Crystal record: Nb2Si3C5 (R3m)

Nb2Si3C5 was built from Hf2Si3C5 (R3m; itself made from SiC by substitution) by replacing Hf by Nb.

How was it computed?
PBEsol: plane-wave DFT (VASP), gave the structure
MACE-MPA-0: machine-learned potential, relaxed for itself

Computing times, on virtual CPUs of a shared server
Method | k-points | One run
PBEsol (VASP) | 12×12×12 | 5.3 min on 2 CPUs
revTPSS (VASP) | 12×12×12 | 5 min on 8 CPUs
MACE-MPA-0 | n/a | under 1 s on 1 CPU
One run is the wall time to compute the 10-atom cell from scratch, at fixed geometry with those k-points, plus any analysis of its bands, orbitals and charges, which differs between methods.

A machine-learned potential finds that this structure, once disturbed, distorts and gains at least 83 meV per atom. The density of states is a broadened average over interpolated bands, and can be 20% or more from the value at the Fermi level itself. The formation energy's elemental references include diamond-cubic C.

Where are the atoms?
{"space_group": "R3m (No. 160, hexagonal axes)", "abc_angstrom": [3.167, 3.167, 40.549], "angles": [90, 90, 120], "sites": [["C", "3a", 0, 0, 0.8698], ["C", "3a", 0, 0, 0.5979], ["C", "3a", 0, 0, 0.4002], ["C", "3a", 0, 0, 0.1416], ["C", "3a", 0, 0, 0.9926], ["Si", "3a", 0, 0, 0.9169], ["Si", "3a", 0, 0, 0.6454], ["Si", "3a", 0, 0, 0.1884], ["Nb", "3a", 0, 0, 0.4513], ["Nb", "3a", 0, 0, 0.0459]]}

What is known of its stability?
At 0 K, MACE-MPA-0 finds it unstable, with imaginary vibration at the zone centre (down to 34i cm⁻¹).

What does the calculation predict?
Formation energy (eV/atom): PBEsol gives −0.024, MACE-MPA-0 gives −0.083
Volume per atom (Å³): PBEsol gives 11.74, MACE-MPA-0 gives 11.94
Density of states at E_F (states/eV per atom): PBEsol gives 0.24

It has no band gap in PBEsol, and the states at the Fermi level are mainly Nb d.